Relaxed structures: K3TiTa2O9

One point defect at a time was put into K3TiTa2O9: O vacancy (next to 2 Ta); Ti-on-K antisite (site 1 of 2); Ti-on-Ta antisite. The perfect cell has 30 atoms. Its lattice was held, and the atoms relaxed.

K3TiTa2O9 (P-3m1), relaxed in r2SCAN+D3(BJ):
{"group": "P-3m1", "cell": {"a": 5.601, "c": 6.861}, "sites": [["K", "1a", 0, 0, 0], ["K", "2d", "1/3", "2/3", 0.3342], ["O", "3e", 0, 0.5, 0], ["O", "6i", 0.1658, 0.3316, 0.6654], ["Ta", "2d", "1/3", "2/3", 0.8266], ["Ti", "1b", 0, 0, 0.5]]}

A neutral O vacancy (next to 2 Ta) in K3TiTa2O9 (P-3m1), 30-atom cell, relaxed in r2SCAN:
{"group": "C2/m", "cell": {"a": 9.727, "b": 5.616, "c": 13.76, "beta": 90.0}, "sites": [["K", "2a", 0, 0, 0], ["K", "2c", 0, 0, 0.5], ["K", "4i", 0.1607, 0.5, 0.8288], ["K", "4i", 0.1706, 0.5, 0.3363], ["O", "2d", 0, 0.5, 0.5], ["O", "4e", 0.25, 0.25, 0], ["O", "4f", 0.25, 0.25, 0.5], ["O", "4i", 0.1595, 0, 0.8275], ["O", "4i", 0.1717, 0, 0.3289], ["O", "8j", 0.0771, 0.2485, 0.6663], ["O", "8j", 0.0813, 0.2553, 0.16], ["Ta", "4i", 0.1622, 0.5, 0.5846], ["Ta", "4i", 0.1889, 0.5, 0.0981], ["Ti", "4i", 0.0105, 0, 0.2586]]}

A neutral O vacancy (next to 2 Ta) in K3TiTa2O9 (P-3m1), 30-atom cell, relaxed in PBEsol:
{"group": "C2/m", "cell": {"a": 9.708, "b": 5.605, "c": 13.733, "beta": 90.0}, "sites": [["K", "2a", 0, 0, 0], ["K", "2c", 0, 0, 0.5], ["K", "4i", 0.1606, 0.5, 0.8285], ["K", "4i", 0.1706, 0.5, 0.3365], ["O", "2d", 0, 0.5, 0.5], ["O", "4e", 0.25, 0.25, 0], ["O", "4f", 0.25, 0.25, 0.5], ["O", "4i", 0.1599, 0, 0.8272], ["O", "4i", 0.1717, 0, 0.3285], ["O", "8j", 0.077, 0.2482, 0.6665], ["O", "8j", 0.0804, 0.2546, 0.1598], ["Ta", "4i", 0.1623, 0.5, 0.5848], ["Ta", "4i", 0.1883, 0.5, 0.0978], ["Ti", "4i", 0.0105, 0, 0.2581]]}

A neutral O vacancy (next to 2 Ta) in K3TiTa2O9 (P-3m1), 30-atom cell, relaxed in r2SCAN+D3(BJ):
{"group": "C2/m", "cell": {"a": 9.701, "b": 5.601, "c": 13.723, "beta": 90.0}, "sites": [["K", "2a", 0, 0, 0], ["K", "2c", 0, 0, 0.5], ["K", "4i", 0.1612, 0.5, 0.8289], ["K", "4i", 0.1704, 0.5, 0.3363], ["O", "2d", 0, 0.5, 0.5], ["O", "4e", 0.25, 0.25, 0], ["O", "4f", 0.25, 0.25, 0.5], ["O", "4i", 0.1605, 0, 0.8272], ["O", "4i", 0.1717, 0, 0.3286], ["O", "8j", 0.0771, 0.2483, 0.6664], ["O", "8j", 0.0801, 0.2549, 0.1595], ["Ta", "4i", 0.1624, 0.5, 0.5847], ["Ta", "4i", 0.1881, 0.5, 0.0978], ["Ti", "4i", 0.0101, 0, 0.2583]]}

A neutral Ti-on-K antisite (site 1 of 2) in K3TiTa2O9 (P-3m1), 30-atom cell, relaxed in r2SCAN:
30
Lattice="5.6159 0 0 -2.8079 4.8635 0 0 0 13.76" pbc="T T T"
O -1.217 2.17 0.049
O 0.691 4.707 0.161
Ta 2.776 1.583 1.302
O 2.739 3.22 2.157
O 1.427 0.714 2.297
K -0.019 3.205 2.363
O 4.197 0.852 2.463
Ti 5.531 0.054 3.473
O 0.026 1.575 4.626
K 2.758 1.628 4.602
O -1.434 3.991 4.569
O 1.4 4.016 4.603
Ta -0.065 3.266 5.646
K 5.568 0.005 6.823
O 2.748 0.016 6.882
O 4.166 2.43 6.902
O 1.346 2.452 6.96
Ta 2.736 1.65 7.965
O 4.19 0.791 9.153
K -0.045 3.265 9.16
O 2.822 3.258 9.247
O 1.406 0.791 9.261
Ti 5.514 0.059 10.079
O -0.132 1.716 11.448
K 2.731 1.728 11.386
O 1.463 4.179 11.588
O -1.542 4.313 12.239
Ta 0.048 3.322 12.741
Ti -0.292 0.512 12.967
O 1.354 1.95 13.628

A neutral Ti-on-K antisite (site 1 of 2) in K3TiTa2O9 (P-3m1), 30-atom cell, relaxed in PBEsol:
30
Lattice="5.605 0 0 -2.8025 4.854 0 0 0 13.7333" pbc="T T T"
O -1.203 2.158 0.053
O 0.718 4.705 0.161
Ta 2.775 1.577 1.301
O 2.732 3.218 2.156
O 1.42 0.707 2.285
K -0.016 3.195 2.363
O 4.184 0.852 2.462
Ti 5.526 0.041 3.466
O 0.03 1.569 4.616
K 2.752 1.62 4.593
O -1.437 3.983 4.55
O 1.402 4.006 4.591
Ta -0.064 3.254 5.635
K 5.555 0.003 6.803
O 2.738 0.017 6.865
O 4.156 2.426 6.886
O 1.334 2.453 6.95
Ta 2.728 1.646 7.953
O 4.182 0.791 9.133
K -0.049 3.259 9.129
O 2.818 3.252 9.232
O 1.41 0.786 9.25
Ti 5.501 0.061 10.061
O -0.139 1.717 11.42
K 2.717 1.726 11.36
O 1.466 4.179 11.561
O -1.55 4.314 12.262
Ta 0.055 3.312 12.725
Ti 5.299 0.512 12.924
O 1.352 1.955 13.593

A neutral Ti-on-K antisite (site 1 of 2) in K3TiTa2O9 (P-3m1), 30-atom cell, relaxed in r2SCAN+D3(BJ):
30
Lattice="5.6008 0 0 -2.8004 4.8504 0 0 0 13.7229" pbc="T T T"
O -1.24 2.19 0.042
O 0.687 4.702 0.159
Ta 2.769 1.579 1.3
O 2.719 3.221 2.15
O 1.417 0.708 2.291
K -0.02 3.195 2.353
O 4.181 0.859 2.455
Ti 5.523 0.043 3.462
O 0.03 1.566 4.615
K 2.753 1.618 4.593
O -1.432 3.976 4.552
O 1.399 4.003 4.588
Ta -0.06 3.25 5.632
K 5.558 0 6.809
O 2.743 0.012 6.865
O 1.346 2.445 6.944
O 4.161 2.42 6.886
Ta 2.736 1.639 7.951
O 4.188 0.781 9.132
K -0.037 3.252 9.136
O 1.412 0.786 9.244
O 2.825 3.245 9.23
Ti 5.511 0.052 10.065
O -0.139 1.717 11.415
K 2.725 1.726 11.361
O 1.46 4.165 11.557
O -1.539 4.313 12.162
Ta 0.039 3.325 12.69
Ti -0.287 0.535 12.951
O 1.324 1.926 13.593

A neutral Ti-on-Ta antisite in K3TiTa2O9 (P-3m1), 30-atom cell, relaxed in r2SCAN:
30
Lattice="5.6159 0 0 -2.8079 4.8635 0 0 0 13.76" pbc="T T T"
K 0 0 0.009
O 2.808 0 0.005
O -1.404 2.432 0.005
O 1.404 2.432 0.005
Ta 2.808 1.621 1.21
O 1.4 0.808 2.314
O 4.216 0.808 2.314
K 0 3.242 2.33
O 2.808 3.247 2.314
Ti 0 0 3.514
O 0 1.621 4.593
K 2.808 1.621 4.597
O -1.404 4.053 4.593
O 1.404 4.053 4.593
Ti 0 3.242 5.676
K 0 0 6.86
O -1.4 2.434 6.872
O 1.4 2.434 6.872
O 0 4.859 6.872
Ta 2.808 1.621 7.998
K 0 3.242 9.148
O 1.396 0.806 9.174
O 4.22 0.806 9.174
O 2.808 3.252 9.174
Ti 0 0 10.282
K 2.808 1.621 11.445
O 0 1.615 11.457
O -1.409 4.056 11.457
O 1.409 4.056 11.457
Ta 0 3.242 12.563

A neutral Ti-on-Ta antisite in K3TiTa2O9 (P-3m1), 30-atom cell, relaxed in PBEsol:
30
Lattice="5.605 0 0 -2.8025 4.854 0 0 0 13.7333" pbc="T T T"
K 0 0 0.011
O 2.802 0 0.005
O -1.401 2.427 0.005
O 1.401 2.427 0.005
Ta 2.802 1.618 1.21
O 1.394 0.805 2.313
O 4.211 0.805 2.313
K 0 3.236 2.328
O 2.802 3.244 2.313
Ti 0 0 3.51
O 0 1.618 4.585
K 2.802 1.618 4.589
O -1.402 4.045 4.585
O 1.402 4.045 4.585
Ti 0 3.236 5.666
K 0 0 6.846
O -1.395 2.431 6.855
O 1.395 2.431 6.855
O 0 4.847 6.855
Ta 2.802 1.618 7.984
K 0 3.236 9.129
O 1.392 0.804 9.155
O 4.213 0.804 9.155
O 2.802 3.246 9.155
Ti 0 0 10.265
O 0 1.609 11.432
K 2.802 1.618 11.422
O -1.409 4.049 11.432
O 1.409 4.049 11.432
Ta 0 3.236 12.539

A neutral Ti-on-Ta antisite in K3TiTa2O9 (P-3m1), 30-atom cell, relaxed in r2SCAN+D3(BJ):
30
Lattice="5.6008 0 0 -2.8004 4.8504 0 0 0 13.7229" pbc="T T T"
K 0 0 0.01
O 2.8 0 0.005
O -1.4 2.425 0.005
O 1.4 2.425 0.005
Ta 2.8 1.617 1.207
O 1.394 0.805 2.309
O 4.206 0.805 2.309
K 0 3.234 2.325
O 2.8 3.24 2.309
Ti 0 0 3.504
O 0 1.616 4.581
K 2.8 1.617 4.585
O -1.401 4.042 4.581
O 1.401 4.042 4.581
Ti 0 3.234 5.665
K 0 0 6.842
O -1.395 2.428 6.851
O 1.395 2.428 6.851
O 0 4.844 6.851
Ta 2.8 1.617 7.979
O 1.392 0.804 9.148
O 4.209 0.804 9.148
K 0 3.234 9.124
O 2.8 3.243 9.148
Ti 0 0 10.258
O 0 1.609 11.425
K 2.8 1.617 11.415
O -1.407 4.046 11.425
O 1.407 4.046 11.425
Ta 0 3.234 12.53
